Relaxed structures: YSc2N3

The Sc and Y atoms of YSc2N3 were arranged in different patterns on the sites that they share. All patterns used one cell of 12 atoms with 6 of these sites, and the atoms and the lattice relaxed.

YSc2N3 (C2/m), C2/m order with 50% unlike pairs, relaxed in PBE (GPAW):
{"group": "C2/m", "cell": {"a": 17.061, "b": 3.286, "c": 5.706, "beta": 109.51}, "sites": [["N", "2a", 0, 0, 0], ["N", "2d", 0, 0.5, 0.5], ["N", "4i", 0.1679, 0, 0.4895], ["N", "4i", 0.1717, 0.5, 0.0191], ["Sc", "4i", 0.0852, 0.5, 0.2503], ["Sc", "4i", 0.2482, 0, 0.2542], ["Y", "4i", 0.0854, 0, 0.7536]]}

YSc2N3 (C2/m), C2/m order with 44% unlike pairs, relaxed in PBE (GPAW):
{"group": "C2/m", "cell": {"a": 17.06, "b": 3.284, "c": 5.689, "beta": 109.48}, "sites": [["N", "4i", 0.0796, 0.5, 0.9182], ["N", "4i", 0.0804, 0, 0.4088], ["N", "4i", 0.2474, 0, 0.2632], ["Sc", "2a", 0, 0, 0], ["Sc", "2d", 0, 0.5, 0.5], ["Sc", "4i", 0.1655, 0.5, 0.3336], ["Y", "4i", 0.1647, 0, 0.8296]]}

YSc2N3 (P-3m1), relaxed in PBE (GPAW):
{"group": "P-3m1", "cell": {"a": 3.282, "c": 8.035}, "sites": [["N", "1b", 0, 0, 0.5], ["N", "2d", "1/3", "2/3", 0.8201], ["Sc", "2d", "1/3", "2/3", 0.3403], ["Y", "1a", 0, 0, 0]]}
